Computed properties of In4Sn4Bi3Sb (P-43m)

This crystal was derived from InSnBi (F-43m) by replacing 25% of the Bi by Sb in an ordered pattern.

How was it computed?
VASP relaxed the cell in r2SCAN, with PBE PAW potentials (In_d, Sn_d, Sb, Bi_d), a 450 eV cutoff, Gaussian smearing of 0.1 eV. That geometry also served for the hybrid HSE06 (VASP). A copy was also relaxed with PBEsol (VASP).

Computing times, on virtual CPUs of a shared Intel Xeon server
Method | k-points | One run
r2SCAN (VASP) | 4×4×4 | not given
r2SCAN (GPAW) | 4×4×4 | 12 min on 8 CPUs
PBEsol (VASP) | 4×4×4 | not given
r2SCAN+D3(BJ) (VASP) | 4×4×4 | not given
rMS-RPBEl (VASP) | 4×4×4 | not given
HSE06 (VASP) | 4×4×4 | not given
HSEsol (VASP) | 4×4×4 | not given
One run is the wall time to compute the 12-atom cell from scratch, at fixed geometry with those k-points, plus any analysis of its bands, orbitals and charges, which differs between methods. HSE06 (VASP) takes its exact exchange from every second k-point along each axis. HSEsol (VASP) takes its exact exchange from every second k-point along each axis.

HSE06 tends to make a metal's bands too wide and its moments too large, so a GGA is often nearer to measurement. The density of states is a broadened average over interpolated bands, and can be 20% or more from the value at the Fermi level itself.

Where are the atoms?
data_In4Sn4Bi3Sb
_symmetry_space_group_name_H-M 'P-43m'
_symmetry_Int_Tables_number 215
_cell_length_a 7.368
_cell_length_b 7.368
_cell_length_c 7.368
_cell_angle_alpha 90
_cell_angle_beta 90
_cell_angle_gamma 90
loop_
_atom_site_label
_atom_site_fract_x
_atom_site_fract_y
_atom_site_fract_z
In1 0 0 0
In2 0 0.5 0.5
Sn1 0.2553 0.2553 0.7447
Sb1 0.5 0.5 0.5
Bi1 0 0 0.5

What does the calculation predict?
Method | Formation energy (eV/atom) | Volume per atom (Å³) | Density of states within 0.4 eV of E_F (states/eV per atom)
r2SCAN | 0.153 | 33.34 | 0.31
HSE06 | n/a | n/a | 0.23
PBEsol | 0.097 | 32.25 | 0.31

It has no band gap in r2SCAN. It has none in HSE06 or HSEsol either. With 6×6×6 k-points in place of 4×4×4, r2SCAN gives a density of states within 0.4 eV of E_F of 0.40 states/eV per atom.

What is known of its stability?
At 0 K, PBEsol finds a vibration that is very soft or unstable. In r2SCAN it is unstable against its elements.